Relaxed structures: KLaSn2O6

Biaxial strain was applied to KLaSn2O6 in the (010) plane. Positive strain is tensile. Indices refer to the conventional cell of the ordered crystal (Amm2). On the tetragonal axes of the simpler crystal in which K and Sn aren't told apart, (010) is of the type {110}. The atoms and the rest of the lattice relaxed, so that the only stress is the imposed one.

KLaSn2O6 (Amm2), -2% biaxial strain in the (010) plane, relaxed in PBE (VASP):
{"group": "Amm2", "cell": {"a": 8.101, "b": 5.879, "c": 5.679}, "sites": [["K", "2a", 0, 0, 0.996], ["La", "2b", 0.5, 0, 0.9955], ["O", "2a", 0, 0, 0.4961], ["O", "2b", 0.5, 0, 0.4965], ["O", "8f", 0.2829, 0.25, 0.746], ["Sn", "4c", 0.2463, 0, 0.4959]]}

KLaSn2O6 (Amm2), -1% biaxial strain in the (010) plane, relaxed in PBE (VASP):
{"group": "Amm2", "cell": {"a": 8.184, "b": 5.836, "c": 5.737}, "sites": [["K", "2a", 0, 0, 0.9959], ["La", "2b", 0.5, 0, 0.9951], ["O", "2a", 0, 0, 0.4961], ["O", "2b", 0.5, 0, 0.4968], ["O", "8f", 0.2836, 0.25, 0.746], ["Sn", "4c", 0.2463, 0, 0.4959]]}

KLaSn2O6 (Amm2), +1% biaxial strain in the (010) plane, relaxed in PBE (VASP):
{"group": "Amm2", "cell": {"a": 8.349, "b": 5.759, "c": 5.853}, "sites": [["K", "2a", 0, 0, 0.9953], ["La", "2b", 0.5, 0, 0.9746], ["O", "2a", 0, 0, 0.4966], ["O", "2b", 0.5, 0, 0.512], ["O", "8f", 0.2844, 0.2491, 0.7479], ["Sn", "4c", 0.246, 0, 0.4949]]}

KLaSn2O6 (Amm2), +2% biaxial strain in the (010) plane, relaxed in PBE (VASP):
{"group": "Amm2", "cell": {"a": 8.432, "b": 5.724, "c": 5.911}, "sites": [["K", "2a", 0, 0, 0.995], ["La", "2b", 0.5, 0, 0.9659], ["O", "2a", 0, 0, 0.4965], ["O", "2b", 0.5, 0, 0.5162], ["O", "8f", 0.2845, 0.2483, 0.7491], ["Sn", "4c", 0.2457, 0, 0.4949]]}

KLaSn2O6 (Amm2), +2% biaxial strain in the (010) plane, other dimensions held, relaxed in PBE (VASP):
{"group": "Amm2", "cell": {"a": 8.432, "b": 5.795, "c": 5.911}, "sites": [["K", "2a", 0, 0, 0.9944], ["La", "2b", 0.5, 0, 0.9643], ["O", "2a", 0, 0, 0.4962], ["O", "2b", 0.5, 0, 0.5175], ["O", "8f", 0.2849, 0.2479, 0.7496], ["Sn", "4c", 0.2462, 0, 0.4945]]}
